Relaxed structures: LaCo

In LaCo, a fraction x of the La atoms was replaced by Y. Every composition used one cell of 8 atoms with 4 of these sites, and the atoms and the lattice relaxed.

LaCo (Cmcm), spin-polarized, relaxed in r2SCAN:
{"group": "Cmcm", "cell": {"a": 4.828, "b": 8.36, "c": 4.611}, "sites": [["Co", "4a", 0, 0, 0], ["La", "4c", 0, 0.3333, 0.25]]}

LaCo (Cmcm), spin-polarized, relaxed in PBEsol:
{"group": "Cmcm", "cell": {"a": 4.668, "b": 8.081, "c": 4.566}, "sites": [["Co", "4a", 0, 0, 0], ["La", "4c", 0, 0.3333, 0.25]]}

LaCo (Cmcm), spin-polarized, relaxed in HSE06:
{"group": "Cmcm", "cell": {"a": 4.951, "b": 8.585, "c": 4.766}, "sites": [["Co", "4a", 0, 0, 0], ["La", "4c", 0, 0.3334, 0.25]]}

La3YCo4 (Imm2), spin-polarized, relaxed in PBEsol:
{"group": "Imm2", "cell": {"a": 4.632, "b": 9.139, "c": 7.967}, "sites": [["Co", "4d", 0, 0.1253, 0.0067], ["Co", "4d", 0, 0.3754, 0.9926], ["La", "2a", 0, 0, 0.6778], ["La", "4d", 0, 0.2365, 0.333], ["Y", "2b", 0, 0.5, 0.6576]]}

LaYCo2 (Amm2), spin-polarized, relaxed in r2SCAN:
{"group": "Amm2", "cell": {"a": 4.595, "b": 4.715, "c": 8.165}, "sites": [["Co", "4c", 0.2503, 0, 0], ["La", "2a", 0, 0, 0.3333], ["Y", "2b", 0.5, 0, 0.6667]]}

LaYCo2 (Amm2), spin-polarized, relaxed in PBEsol:
{"group": "Amm2", "cell": {"a": 4.576, "b": 4.561, "c": 7.904}, "sites": [["Co", "4c", 0.25, 0, 0], ["La", "2b", 0.5, 0, 0.6667], ["Y", "2a", 0, 0, 0.3333]]}

LaYCo2 (Amm2), spin-polarized, relaxed in HSE06:
{"group": "Amm2", "cell": {"a": 4.741, "b": 4.829, "c": 8.35}, "sites": [["Co", "4c", 0.2526, 0, 0], ["La", "2a", 0, 0, 0.3333], ["Y", "2b", 0.5, 0, 0.6667]]}

LaY3Co4 (Imm2), spin-polarized, relaxed in PBEsol:
{"group": "Imm2", "cell": {"a": 4.537, "b": 9.081, "c": 7.813}, "sites": [["Co", "4d", 0, 0.1243, 0.0047], ["Co", "4d", 0, 0.3747, 0.9963], ["La", "2b", 0, 0.5, 0.324], ["Y", "2a", 0, 0, 0.3404], ["Y", "4d", 0, 0.2608, 0.6669]]}

YCo (Cmcm), spin-polarized, relaxed in r2SCAN:
{"group": "Cmcm", "cell": {"a": 4.613, "b": 7.986, "c": 4.52}, "sites": [["Co", "4a", 0, 0, 0], ["Y", "4c", 0, 0.3333, 0.25]]}

YCo (started in Cmcm), spin-polarized, relaxed in PBEsol:
{"group": "P6_3/mmc", "cell": {"a": 4.487, "c": 4.507}, "sites": [["Co", "2a", 0, 0, 0], ["Y", "2c", "1/3", "2/3", 0.25]]}

YCo (Cmcm), spin-polarized, relaxed in HSE06:
{"group": "Cmcm", "cell": {"a": 4.683, "b": 8.101, "c": 4.646}, "sites": [["Co", "4a", 0, 0, 0], ["Y", "4c", 0, 0.3334, 0.25]]}
